CsAuICl (Cm)

CsAuICl was derived from KAuCl2 (R-3m) by replacing 50% of the Cl by I in an ordered pattern, then replacing K by Cs.

PBEsol: plane-wave DFT (our DFT code), gave the structure
G0W0@HSE06: many-body GW (VASP), at the PBEsol geometry
SevenNet-0: machine-learned potential, relaxed for itself

Computing times, on virtual CPUs of a shared AMD EPYC server
Method | k-points | One run
PBEsol (our DFT code) | 7×7×7 | 72 s on 1 CPU
HSE06 (VASP) | 4×4×4 | not given
DD-RSH-CAM (VASP) | 4×4×4 | not given
G0W0@HSE06 (VASP) | 3×3×3 | not given
evGW@r2SCAN (VASP) | 3×3×3 | not given
G0W0+BSE (VASP) | 5×5×5 | not given
SevenNet-0 | n/a | under 1 s on 1 CPU
One run is the wall time to compute the 4-atom cell from scratch, at fixed geometry with those k-points, plus any analysis of its bands, orbitals and charges, which differs between methods. One run of DD-RSH-CAM (VASP) leaves out the run for its permittivity. The time of a method with +BSE in its name includes its semilocal bands and screening, but not the run whose gap it borrows.

The relaxed crystal lies within 0.1 Å of the higher symmetry R3m. In a test of crystals so near a higher symmetry, about one in twenty had stopped over 1 meV per atom short of its minimum. The G0W0@HSE06 k-mesh misses a band edge, which was reached by a step of 0.08 eV along the PBEsol bands. Spin-orbit coupling is left out of the properties listed below, though the crystal holds I. The formation energy's elemental references include the I2 molecule.

Monoclinic, Cm (No. 8), with a = 10.131 Å, b = 5.865 Å, c = 8.115 Å, β = 114.9°
I 2a (0.6022, 0, 0.810)
Cl 2a (0.3876, 0, 0.160)
Cs 2a (0.0206, 0, 0.061)
Au 2a (0.4896, 0, 0.469)

Property | PBEsol | G0W0@HSE06 | SevenNet-0
Band gap (eV) | 3.22 | 6.27 | n/a
Formation energy (eV/atom) | −0.994 | n/a | −1.112
Volume per atom (Å³) | 54.67 | n/a | 59.73
Mean static permittivity | 4.1 | n/a | n/a

In PBEsol the gap is indirect; the valence edge is mainly I p and Au d. evGW@r2SCAN tends to overestimate gaps. The self-consistent evGW@r2SCAN in the program VASP gives a band gap of 6.83 eV. OptPBE-vdW in the program VASP has no result, as its relaxation didn't settle in 14 steps. r2SCAN in our DFT code has no result, as its relaxation didn't settle in 14 steps. Excitons were added by the Bethe-Salpeter equation (G0W0+BSE, in VASP), on r2SCAN bands moved rigidly to the gap of G0W0@HSE06. In tests, such excitons' binding energies lay 10 to 90% above those of published calculations. The ions are held still. In a polar crystal their screening weakens the real binding, at times severalfold if it is well under 1 eV. The equation's k-mesh and limited bands can put its refractive index 5% off, or 10% near the absorption edge. Too narrow a borrowed gap puts the excitons too low by as much, and an index too high. In G0W0+BSE, the lowest direct exciton's binding energy is 2.46 eV, the lowest bright exciton's energy is 5.57 eV and the mean refractive index at 589 nm is 1.63. The binding energy counts from the smallest direct gap, and that exciton is dark or weak.

At 0 K, PBEsol finds almost no stiffness against one strain, though PBEsol in the program VASP finds no imaginary vibration at the zone centre.